Ni9Al3C (P4/mmm)

The starting structure is Materials Project mp-1229029.

Method
VASP relaxed the atoms and the lattice in PBE, with PBE PAW potentials (C, Al, Ni_pv), a 520 eV cutoff, Gaussian smearing of 0.1 eV and 7×7×3 k-points along the computed cell's own vectors. The spins are collinear and spin–orbit coupling is left out, so no moment has an orbital part. An atom's moment is the part within a sphere round it, so the atoms' moments needn't add up to the cell's.

Computing times, on virtual CPUs of a shared server
Method | k-points | Work | Runs | Total CPU time
PBE (VASP) | 7×7×3 | 1 cell of 13 atoms, relaxed | 6 | 5 h
A total includes any relaxation, mostly from another method's geometry, and further runs for band edges, spin states, other properties or references, whose cells and meshes can differ.

The PBE formation energy is against the pure elements, each relaxed by the same method, and has no fitted corrections. In a test on known compounds, such values lay typically 0.05 eV per atom from measured enthalpies, and over 0.18 in one case of ten. It doesn't show whether the crystal is stable against other compounds.

Structure
The crystal is tetragonal (P4/mmm). Its 13-atom cell in POSCAR format:
Ni9Al3C
1.0
3.695 0 0
0 3.695 0
0 0 10.5127
C Al Ni
1 3 9
Direct
0.5 0.5 0
0 0 0.815
0 0 0.185
0 0 0.5
0.5 0.5 0.8236
0.5 0.5 0.1764
0.5 0.5 0.5
0.5 0 0
0.5 0 0.3398
0.5 0 0.6602
0 0.5 0
0 0.5 0.3398
0 0.5 0.6602

Spin moments in μB, in the same order of atoms:
PBE: 0.00 0.00 0.00 0.00 0.00 0.00 0.00 0.00 0.00 0.00 0.00 0.00 0.00

Results
Property | Method and value
Net spin moment of the 13-atom cell | PBE gives 0.00 μB
Formation energy | PBE gives −0.355 eV/atom
Volume | PBE gives 11.04 Å³ per atom

In PBE the state given has no atom with a moment of 0.1 μB or more, and no gap or one of under 0.1 eV. Its spins started with sizes of 1.5 μB on Ni. The crystal was first relaxed from a start with parallel spins, and two other patterns of signs were then tried at that geometry. Both ended with much the same moments as the first. An order that wasn't tried may lie lower. The relaxation kept the symmetry of the atoms and their starting spins. Any distortions of under 0.02 Å were then averaged out.